Computed properties of Ti2TaMo3 (P2/m)

The starting structure is that of Ti (Im-3m), with 1/2 of the Ti replaced by Mo and 1/6 of the Ti replaced by Ta in one ordered arrangement.

Method
We optimised the atoms and lattice with plane-wave r2SCAN in our DFT code, keeping the symmetry. For comparison we relaxed it with PBEsol (our DFT code).

Computing times, on virtual CPUs of a shared AMD EPYC server
Method | k-points | One run
r2SCAN (our DFT code) | 12×8×5 | 74 s on 1 CPU
PBEsol (our DFT code) | 12×8×5 | 44 s on 1 CPU
LAK (VASP) | 12×8×5 | not given
MS-PBEl (VASP) | 12×8×5 | not given
HSE06 (our DFT code) | 10×7×4 | 50 s on 4 CPUs
One run is the wall time to compute the 6-atom cell from scratch, at fixed geometry with those k-points, plus any analysis of its bands, orbitals and charges, which differs between methods.

The plasma energy is the unscreened one, from the bands' slopes on the Fermi surface, which was sampled on a fine grid of its own, and not on the k-mesh. It is not the plasmon's energy, which is shifted by transitions between bands. Among metals that have been measured, Drude fits to optical data mostly come within 10% of such values for simple and noble metals. They are up to about 40% lower for transition metals and their compounds, and lower still for strongly correlated ones. The mean over directions is a root mean square. Spin-orbit coupling can matter with Ta: in tests on metals with 5d elements, it lowered the plasma energy by 5% typically and 17% at most. The resistivity is only the part that phonons cause in a perfect, ordered crystal, by the Boltzmann equation with harmonic phonons and no thermal expansion. In tests, half of 74 compounds measured 1.1 to 2 times r2SCAN's value, or 1.2 to 2.1 times PBEsol's, in part from their defects. A quarter measured more, carbides often several times as much, and a few about a third less than was computed. Spin-orbit coupling is left out, and can matter with Ta: in tests with Ta, W, Re, Ir and Pt, leaving it out put the resistivity 4 to 36% low. The mean over directions is the inverse of the mean conductivity, and is near a polycrystal's value.

Properties
Method | Formation energy (eV/atom) | Volume per atom (Å³) | Resistivity from phonons at 300 K (mean over directions), in μΩ cm | Drude plasma energy (mean over directions), in eV
r2SCAN | −0.073 | 16.14 | 24.50 | 6.13
PBEsol | −0.085 | 15.75 | 22.36 | 6.22

It has no band gap in r2SCAN, and the states at the Fermi level are mainly Ti d and Mo d. It has none in HSE06 either. The machine-learned potential SevenNet-0 disagrees on the formation energy, giving −0.241 eV/atom.

Stability
At 0 K, r2SCAN finds no imaginary vibration in a supercell of 180 atoms.

Structure
The crystal is monoclinic (P2/m). Its primitive cell in extended XYZ format, in Å:
6
Lattice="2.816 0 0.0383 0 4.3462 0 0.1078 0 7.9148" pbc="T T T"
Ti 1.896 2.173 1.326
Ti 1.028 2.173 6.627
Mo 1.974 0 5.335
Mo 0.95 0 2.618
Mo 0 0 0
Ta 0.054 2.173 3.957